Relaxed structures: Ba3Pt4Sn4

The amount of Sb in Ba3Pt4Sn4 was varied, by putting it in place of one Sn atom in cells of 22 and 11 atoms. In each cell the atoms and the lattice relaxed.

Ba3Pt4Sn4 (I-43m), relaxed in BEEF-vdW (VASP):
{"group": "I-43m", "cell": {"a": 8.574}, "sites": [["Ba", "6b", 0, 0, 0.5], ["Pt", "8c", 0.175, 0.175, 0.175], ["Sn", "8c", 0.1463, 0.1463, 0.8537]]}

Ba3Pt4Sn4 (I-43m), relaxed in r2SCAN (our DFT code):
{"group": "I-43m", "cell": {"a": 8.45}, "sites": [["Ba", "6b", 0, 0, 0.5], ["Pt", "8c", 0.1743, 0.1743, 0.1743], ["Sn", "8c", 0.1469, 0.1469, 0.8531]]}

Ba3Pt4Sn4 (I-43m), relaxed in HSE06 (our DFT code):
{"group": "I-43m", "cell": {"a": 8.434}, "sites": [["Ba", "6b", 0, 0, 0.5], ["Pt", "8c", 0.1762, 0.1762, 0.1762], ["Sn", "8c", 0.1445, 0.1445, 0.8555]]}

Ba3Pt4Sn4 (I-43m), relaxed in HISS (our DFT code):
{"group": "I-43m", "cell": {"a": 8.41}, "sites": [["Ba", "6b", 0, 0, 0.5], ["Pt", "8c", 0.1771, 0.1771, 0.1771], ["Sn", "8c", 0.1435, 0.1435, 0.8565]]}

Ba3Pt4Sn4 (I-43m), relaxed in LDA (SIESTA):
{"group": "I-43m", "cell": {"a": 8.334}, "sites": [["Ba", "6b", 0, 0, 0.5], ["Pt", "8c", 0.1745, 0.1745, 0.1745], ["Sn", "8c", 0.1471, 0.1471, 0.8529]]}

Sb substituting for Sn in Ba3Pt4Sn4 (I-43m), 12.5% Sb, relaxed in PBEsol (our DFT code):
{"group": "R3m", "cell": {"a": 11.709, "c": 14.859}, "sites": [["Ba", "9b", 0.0041, 0.502, 0.9958], ["Ba", "9b", 0.0045, 0.5023, 0.495], ["Pt", "3a", 0, 0, 0.3272], ["Pt", "3a", 0, 0, 0.8245], ["Pt", "9b", 0.1, 0.55, 0.2255], ["Pt", "9b", 0.1034, 0.5517, 0.7279], ["Sb", "3a", 0, 0, 0.1535], ["Sn", "3a", 0, 0, 0.6491], ["Sn", "9b", 0.1932, 0.0966, 0.9515], ["Sn", "9b", 0.1946, 0.0973, 0.4528]]}

Sb substituting for Sn in Ba3Pt4Sn4 (I-43m), 12.5% Sb, relaxed in BEEF-vdW (VASP):
{"group": "R3m", "cell": {"a": 11.943, "c": 15.293}, "sites": [["Ba", "9b", 0.0047, 0.5024, 0.4943], ["Ba", "9b", 0.0048, 0.5024, 0.995], ["Pt", "3a", 0, 0, 0.3271], ["Pt", "3a", 0, 0, 0.8244], ["Pt", "9b", 0.0997, 0.5499, 0.2258], ["Pt", "9b", 0.1026, 0.5513, 0.7275], ["Sb", "3a", 0, 0, 0.155], ["Sn", "3a", 0, 0, 0.6501], ["Sn", "9b", 0.1929, 0.0964, 0.9518], ["Sn", "9b", 0.194, 0.097, 0.4533]]}

Sb substituting for Sn in Ba3Pt4Sn4 (I-43m), 12.5% Sb, relaxed in r2SCAN (our DFT code):
{"group": "R3m", "cell": {"a": 11.773, "c": 15.087}, "sites": [["Ba", "9b", 0.0058, 0.5029, 0.9944], ["Ba", "9b", 0.0059, 0.5029, 0.4937], ["Pt", "3a", 0, 0, 0.3282], ["Pt", "3a", 0, 0, 0.8258], ["Pt", "9b", 0.1011, 0.5505, 0.2259], ["Pt", "9b", 0.1036, 0.5518, 0.7274], ["Sb", "3a", 0, 0, 0.1553], ["Sn", "3a", 0, 0, 0.6513], ["Sn", "9b", 0.194, 0.097, 0.9517], ["Sn", "9b", 0.1948, 0.0974, 0.4533]]}

Sb substituting for Sn in Ba3Pt4Sn4 (I-43m), 12.5% Sb, relaxed in HSE06 (our DFT code):
{"group": "R3m", "cell": {"a": 11.71, "c": 15.164}, "sites": [["Ba", "9b", 0.0069, 0.5035, 0.4924], ["Ba", "9b", 0.007, 0.5035, 0.993], ["Pt", "3a", 0, 0, 0.3268], ["Pt", "3a", 0, 0, 0.8241], ["Pt", "9b", 0.0985, 0.5493, 0.2268], ["Pt", "9b", 0.1018, 0.5509, 0.7288], ["Sb", "3a", 0, 0, 0.1546], ["Sn", "3a", 0, 0, 0.6498], ["Sn", "9b", 0.1901, 0.095, 0.9526], ["Sn", "9b", 0.1912, 0.0956, 0.4546]]}

Sb substituting for Sn in Ba3Pt4Sn4 (I-43m), 12.5% Sb, relaxed in HISS (our DFT code):
{"group": "R3m", "cell": {"a": 11.677, "c": 15.119}, "sites": [["Ba", "9b", 0.0068, 0.5034, 0.4924], ["Ba", "9b", 0.0068, 0.5034, 0.9933], ["Pt", "3a", 0, 0, 0.3266], ["Pt", "3a", 0, 0, 0.8229], ["Pt", "9b", 0.0969, 0.5485, 0.2267], ["Pt", "9b", 0.101, 0.5505, 0.7291], ["Sb", "3a", 0, 0, 0.1543], ["Sn", "3a", 0, 0, 0.6483], ["Sn", "9b", 0.1884, 0.0942, 0.9527], ["Sn", "9b", 0.1901, 0.095, 0.4551]]}

Sb substituting for Sn in Ba3Pt4Sn4 (I-43m), 12.5% Sb, relaxed in LDA (SIESTA):
{"group": "R3m", "cell": {"a": 11.697, "c": 14.667}, "sites": [["Ba", "9b", 0.002, 0.501, 0.9978], ["Ba", "9b", 0.0025, 0.5013, 0.497], ["Pt", "3a", 0, 0, 0.3279], ["Pt", "3a", 0, 0, 0.8245], ["Pt", "9b", 0.1008, 0.5504, 0.2248], ["Pt", "9b", 0.1037, 0.5519, 0.7266], ["Sb", "3a", 0, 0, 0.1531], ["Sn", "3a", 0, 0, 0.6485], ["Sn", "9b", 0.1953, 0.0977, 0.9506], ["Sn", "9b", 0.1969, 0.0984, 0.4519]]}

Sb substituting for Sn in Ba3Pt4Sn4 (I-43m), 25% Sb, relaxed in PBEsol (our DFT code):
11
Lattice="4.1111 4.1875 4.1878 -4.1875 -4.1111 4.1878 4.2645 -4.2645 -4.2648" pbc="T T T"
Sn 3.039 -5.463 -3.039
Sn 5.463 -3.039 -3.039
Pt 2.776 -2.776 -2.776
Sb 1.288 -1.288 -1.288
Ba 4.19 -4.19 -0.067
Pt 1.469 -1.469 1.404
Pt -2.718 -2.708 2.719
Pt 2.708 2.718 2.719
Sn 2.963 -2.963 2.912
Ba -0.009 -4.112 4.185
Ba 4.112 0.009 4.185

Sb substituting for Sn in Ba3Pt4Sn4 (I-43m), 25% Sb, relaxed in BEEF-vdW (VASP):
11
Lattice="4.1793 4.2851 4.2847 -4.2851 -4.1793 4.2847 4.3902 -4.3902 -4.391" pbc="T T T"
Pt 2.859 -2.859 -2.859
Sb 1.34 -1.34 -1.341
Ba 4.293 -4.293 -0.093
Ba 0.008 -4.272 -0.009
Ba 4.272 -0.008 -0.009
Sn -1.249 -1.219 1.249
Sn 1.219 1.249 1.249
Pt 1.503 -1.503 1.434
Pt -2.782 -2.745 2.782
Pt 2.745 2.782 2.782
Sn 3.036 -3.036 2.96

Sb substituting for Sn in Ba3Pt4Sn4 (I-43m), 25% Sb, relaxed in r2SCAN (our DFT code):
{"group": "R3m", "cell": {"a": 11.813, "c": 7.485}, "sites": [["Ba", "9b", 0.1682, 0.3363, 0.3256], ["Pt", "3a", 0, 0, 0.6535], ["Pt", "9b", 0.2181, 0.4362, 0.7854], ["Sb", "3a", 0, 0, 0.3054], ["Sn", "9b", 0.0977, 0.1955, 0.9027]]}

Sb substituting for Sn in Ba3Pt4Sn4 (I-43m), 25% Sb, relaxed in HSE06 (our DFT code):
11
Lattice="4.1198 4.2154 4.2142 -4.2154 -4.1198 4.2142 4.3093 -4.3093 -4.3104" pbc="T T T"
Pt 2.799 -2.799 -2.8
Sb 1.297 -1.297 -1.298
Ba 4.221 -4.221 -0.084
Ba 0.006 -4.203 -0.008
Ba 4.203 -0.006 -0.008
Sn -1.219 -1.191 1.22
Sn 1.191 1.219 1.22
Pt 1.485 -1.485 1.415
Pt -2.73 -2.703 2.73
Pt 2.703 2.73 2.73
Sn 2.995 -2.995 2.928

Sb substituting for Sn in Ba3Pt4Sn4 (I-43m), 25% Sb, relaxed in HISS (our DFT code):
11
Lattice="4.1053 4.204 4.2022 -4.204 -4.1053 4.2022 4.3001 -4.3001 -4.3014" pbc="T T T"
Pt 2.788 -2.788 -2.789
Sb 1.289 -1.289 -1.29
Ba 4.208 -4.208 -0.087
Sn -1.209 -1.18 1.209
Sn 1.18 1.209 1.209
Pt 1.486 -1.486 1.414
Pt -2.717 -2.689 2.717
Pt 2.689 2.717 2.717
Sn 2.993 -2.993 2.924
Ba -0.013 -4.111 4.194
Ba 4.111 0.013 4.194

Sb substituting for Sn in Ba3Pt4Sn4 (I-43m), 25% Sb, relaxed in LDA (SIESTA):
11
Lattice="4.0945 4.169 4.168 -4.169 -4.0945 4.168 4.2424 -4.2424 -4.2431" pbc="T T T"
Sn 3.014 -5.446 -3.015
Sn 5.446 -3.014 -3.015
Pt 2.768 -2.768 -2.768
Sb 1.287 -1.287 -1.286
Ba 4.175 -4.175 -0.067
Pt 1.455 -1.455 1.401
Pt -2.714 -2.692 2.714
Pt 2.692 2.714 2.714
Sn 2.94 -2.94 2.889
Ba -0.008 -4.102 4.159
Ba 4.102 0.008 4.159
